Relaxed structures: InGaZnO4

In InGaZnO4, every Ga atom was replaced by Al or Sc. Each began in the structure of InGaZnO4, and the atoms and the lattice relaxed within its symmetry.

InAlZnO4 (R3m), relaxed in LDA (VASP):
{"group": "R3m", "cell": {"a": 3.229, "c": 25.423}, "sites": [["Al", "3a", 0, 0, 0.7872], ["In", "3a", 0, 0, 0.0042], ["O", "3a", 0, 0, 0.1205], ["O", "3a", 0, 0, 0.2948], ["O", "3a", 0, 0, 0.7138], ["O", "3a", 0, 0, 0.861], ["Zn", "3a", 0, 0, 0.2185]]}

InScZnO4 (R3m), relaxed in LDA (VASP):
{"group": "R3m", "cell": {"a": 3.371, "c": 26.105}, "sites": [["In", "3a", 0, 0, 0.9998], ["O", "3a", 0, 0, 0.1322], ["O", "3a", 0, 0, 0.2926], ["O", "3a", 0, 0, 0.7045], ["O", "3a", 0, 0, 0.8787], ["Sc", "3a", 0, 0, 0.2132], ["Zn", "3a", 0, 0, 0.7791]]}

InScZnO4 (R3m), held on the lattice of InGaZnO4, relaxed in LDA (VASP):
{"group": "R3m", "cell": {"a": 3.286, "c": 25.542}, "sites": [["In", "3a", 0, 0, 0], ["O", "3a", 0, 0, 0.1215], ["O", "3a", 0, 0, 0.295], ["O", "3a", 0, 0, 0.7077], ["O", "3a", 0, 0, 0.8683], ["Sc", "3a", 0, 0, 0.787], ["Zn", "3a", 0, 0, 0.2204]]}
